Relaxed structures: Hf8C3N3

The C and N atoms of Hf8C3N3 were arranged in different patterns on the sites that they share. All patterns used one cell of 14 atoms with 6 of these sites, and the atoms and the lattice relaxed.

Hf8C3N3 (C2/m), C2/m order with 33% unlike pairs, relaxed in r2SCAN (VASP):
{"group": "C2/m", "cell": {"a": 10.26, "b": 4.559, "c": 9.103, "beta": 116.3}, "sites": [["C", "2c", 0, 0, 0.5], ["C", "4i", 0.2481, 0, 0.3712], ["Hf", "2b", 0, 0.5, 0], ["Hf", "2d", 0, 0.5, 0.5], ["Hf", "4i", 0.0009, 0, 0.7503], ["Hf", "4i", 0.2376, 0, 0.1204], ["Hf", "4i", 0.2395, 0, 0.619], ["N", "2a", 0, 0, 0], ["N", "4i", 0.2477, 0.5, 0.1205]]}

Hf8C3N3 (C2/m), C2/m order with 33% unlike pairs, relaxed in PBEsol (VASP):
{"group": "C2/m", "cell": {"a": 10.205, "b": 4.532, "c": 9.059, "beta": 116.34}, "sites": [["C", "2c", 0, 0, 0.5], ["C", "4i", 0.2484, 0, 0.3717], ["Hf", "2b", 0, 0.5, 0], ["Hf", "2d", 0, 0.5, 0.5], ["Hf", "4i", 0.0013, 0, 0.7505], ["Hf", "4i", 0.2371, 0, 0.1197], ["Hf", "4i", 0.24, 0, 0.6197], ["N", "2a", 0, 0, 0], ["N", "4i", 0.2481, 0.5, 0.1212]]}

Hf8C3N3 (C2/m), C2/m order with 67% unlike pairs, relaxed in r2SCAN (VASP):
{"group": "C2/m", "cell": {"a": 10.265, "b": 4.553, "c": 9.114, "beta": 116.36}, "sites": [["C", "2a", 0, 0, 0], ["C", "4i", 0.25, 0.5, 0.6262], ["Hf", "2b", 0, 0.5, 0], ["Hf", "2d", 0, 0.5, 0.5], ["Hf", "4i", 0, 0, 0.7502], ["Hf", "4i", 0.2382, 0, 0.6183], ["Hf", "4i", 0.2387, 0, 0.1202], ["N", "2c", 0, 0, 0.5], ["N", "4i", 0.2499, 0.5, 0.1227]]}

Hf8C3N3 (C2/m), C2/m order with 67% unlike pairs, relaxed in PBEsol (VASP):
{"group": "C2/m", "cell": {"a": 10.206, "b": 4.529, "c": 9.066, "beta": 116.37}, "sites": [["C", "2d", 0, 0.5, 0.5], ["C", "4i", 0.2499, 0.5, 0.8738], ["Hf", "2a", 0, 0, 0], ["Hf", "2c", 0, 0, 0.5], ["Hf", "4i", 0.0002, 0.5, 0.2501], ["Hf", "4i", 0.238, 0.5, 0.1187], ["Hf", "4i", 0.239, 0.5, 0.6199], ["N", "2b", 0, 0.5, 0], ["N", "4i", 0.2498, 0, 0.6229]]}

Hf8C3N3 (Cm), Cm order with 67% unlike pairs, relaxed in PBEsol (VASP):
{"group": "Cm", "cell": {"a": 10.237, "b": 4.519, "c": 9.049, "beta": 116.26}, "sites": [["C", "2a", 0.0008, 0, 0.5017], ["C", "2a", 0.0025, 0, 0.0048], ["C", "2a", 0.2513, 0.5, 0.6281], ["Hf", "2a", 0.0008, 0.5, 0.5038], ["Hf", "2a", 0.0013, 0, 0.253], ["Hf", "2a", 0.002, 0.5, 0.0026], ["Hf", "2a", 0.0023, 0, 0.7537], ["Hf", "2a", 0.2403, 0, 0.1223], ["Hf", "2a", 0.2409, 0, 0.6231], ["Hf", "2a", 0.2624, 0.5, 0.3844], ["Hf", "2a", 0.2631, 0.5, 0.8833], ["N", "2a", 0.2505, 0, 0.3756], ["N", "2a", 0.2518, 0.5, 0.1281], ["N", "2a", 0.2524, 0, 0.881]]}

Hf8C3N3 (Cm), Cm order with 50% unlike pairs, relaxed in r2SCAN (VASP):
{"group": "Cm", "cell": {"a": 10.265, "b": 4.546, "c": 9.138, "beta": 116.51}, "sites": [["C", "2a", 0.2515, 0.5, 0.6268], ["C", "2a", 0.2536, 0, 0.8823], ["C", "2a", 0.4997, 0.5, 0.5002], ["Hf", "2a", 0.0011, 0, 0.2537], ["Hf", "2a", 0.0022, 0, 0.7535], ["Hf", "2a", 0.0034, 0.5, 0.003], ["Hf", "2a", 0.2406, 0, 0.1208], ["Hf", "2a", 0.2407, 0, 0.6238], ["Hf", "2a", 0.2616, 0.5, 0.3852], ["Hf", "2a", 0.2642, 0.5, 0.8827], ["Hf", "2a", 0.4997, 0, 0.5033], ["N", "2a", 0.0037, 0, 0.0063], ["N", "2a", 0.2487, 0, 0.3739], ["N", "2a", 0.2518, 0.5, 0.1299]]}

Hf8C3N3 (Cm), Cm order with 50% unlike pairs, relaxed in PBEsol (VASP):
{"group": "Cm", "cell": {"a": 10.205, "b": 4.525, "c": 9.082, "beta": 116.48}, "sites": [["C", "2a", 0.2513, 0.5, 0.6269], ["C", "2a", 0.2534, 0, 0.8817], ["C", "2a", 0.4999, 0.5, 0.5005], ["Hf", "2a", 0.0011, 0, 0.2535], ["Hf", "2a", 0.0023, 0, 0.7537], ["Hf", "2a", 0.0035, 0.5, 0.0028], ["Hf", "2a", 0.2402, 0, 0.1212], ["Hf", "2a", 0.2409, 0, 0.6234], ["Hf", "2a", 0.2612, 0.5, 0.3844], ["Hf", "2a", 0.2645, 0.5, 0.8835], ["Hf", "2a", 0.4996, 0, 0.5036], ["N", "2a", 0.0033, 0, 0.0059], ["N", "2a", 0.2491, 0, 0.3745], ["N", "2a", 0.2522, 0.5, 0.13]]}
